Crystal record: Au2AgBi3In2 (C222)

Au2AgBi3In2 was modelled from AuAg2In (I-4m2) by replacing 75% of the Ag by Ni in an ordered pattern, then replacing Ni by Bi.

Method
Our DFT code relaxed the cell in PBEsol, with our DFT code's soft PAW datasets, plane waves to 420 eV, Gaussian smearing of 0.1 eV. A copy was also relaxed with the hybrid HSE06 (our DFT code) and the machine-learned potential SevenNet-l3i5.

Computing times, on virtual CPUs of a shared AMD EPYC server
Method | k-points | One run
PBEsol (our DFT code) | 9×9×7 | 2.1 min on 1 CPU
HSE06 (our DFT code) | 7×7×6 | 3.2 min on 8 CPUs
SevenNet-l3i5 | n/a | under 1 s on 1 CPU
One run is the wall time to compute the 8-atom cell from scratch, at fixed geometry with those k-points, plus any analysis of its bands, orbitals and charges, which differs between methods.

The cell's proportions changed by 83% as it relaxed. A machine-learned potential finds that this structure, once disturbed, distorts and gains at least 67 meV per atom. HSE06 tends to make a metal's bands too wide and its moments too large, so a GGA is often nearer to measurement. The density of states is a broadened average over interpolated bands, and can be 20% or more from the value at the Fermi level itself.

Structure
The crystal is orthorhombic (C222). Its primitive cell in fractional coordinates:
a, b, c = 4.689, 4.689, 8.574 Å; α, β, γ = 90°, 90°, 88.34°
Bi 0 0 0
Bi 0 0.5 0.268
Bi 0.5 0 0.732
Ag 0.5 0.5 0.5
In 0.5 0 0.2812
In 0 0.5 0.7188
Au 0.5 0.5 0
Au 0 0 0.5

Stability
At 0 K, PBEsol finds it unstable, with imaginary vibration at the zone centre (down to 28i cm⁻¹). Local-orbital PBEsol in the program SIESTA relaxes the crystal into a higher symmetry, or very nearly so. In PBEsol it is unstable against its elements.

Properties
Property | PBEsol | HSE06 | SevenNet-l3i5
Formation energy (eV/atom) | 0.053 | 0.071 | 0.042
Volume per atom (Å³) | 23.55 | 24.35 | 26.02
Density of states at E_F (states/eV per atom) | 0.38 | 0.31 | n/a
Highest phonon at Γ (cm⁻¹) | 118 | n/a | 114

It has no band gap in PBEsol. It has none in HSE06 either. VdW-DF2 in the program VASP has no result, as it relaxes the crystal to another structure. r2SCAN in our DFT code has no result, as it relaxes the crystal to another structure.